Cu2PdSn (Fm-3m)

Cu2PdSn was derived from Cu2NiSn (Fm-3m) by replacing Ni by Co, then replacing Co by Pd.

The geometry is from r2SCAN (VASP, 500 eV cutoff) under symmetry constraints. Values from PBEsol (VASP) and the machine-learned potential PET-OMat-S follow a separate relaxation.

Computing times, on virtual CPUs of a shared Intel Xeon server
Method | k-points | One run
r2SCAN (VASP) | 10×10×10 | not given
r2SCAN (GPAW) | 10×10×10 | 3.1 min on 4 CPUs
PBEsol (VASP) | 10×10×10 | not given
TPSS (VASP) | 10×10×10 | not given
PET-OMat-S | n/a | under 1 s on 1 CPU
One run is the wall time to compute the 4-atom cell from scratch, at fixed geometry with those k-points, plus any analysis of its bands, orbitals and charges, which differs between methods.

A machine-learned potential finds that this structure, once disturbed, distorts and gains at least 61 meV per atom. The Fermi velocity is from interpolated bands, which at times puts it 10 to 20% too low. The density of states is a broadened average over interpolated bands, and can be 20% or more from the value at the Fermi level itself.

The crystal is cubic (Fm-3m). Its primitive cell in extended XYZ format, in Å:
4
Lattice="0 3.0893 3.0893 3.0893 0 3.0893 3.0893 3.0893 0" pbc="T T T"
Pd 3.089 3.089 3.089
Cu 1.545 1.545 1.545
Cu 4.634 4.634 4.634
Sn 0 0 0

At 0 K, PBEsol finds no imaginary vibration at the zone centre, though PET-OMat-S finds almost no stiffness against one strain.

Property | r2SCAN | PBEsol | PET-OMat-S
Formation energy (eV/atom) | −0.120 | −0.163 | −0.146
Volume per atom (Å³) | 14.74 | 14.48 | 15.14
Density of states at E_F (states/eV per atom) | 0.31 | 0.33 | n/a
Highest phonon at Γ (cm⁻¹) | n/a | 190 | 181
Mean Fermi velocity (10⁵ m/s) | 10.4 | 9.8 | n/a

It has no band gap in r2SCAN.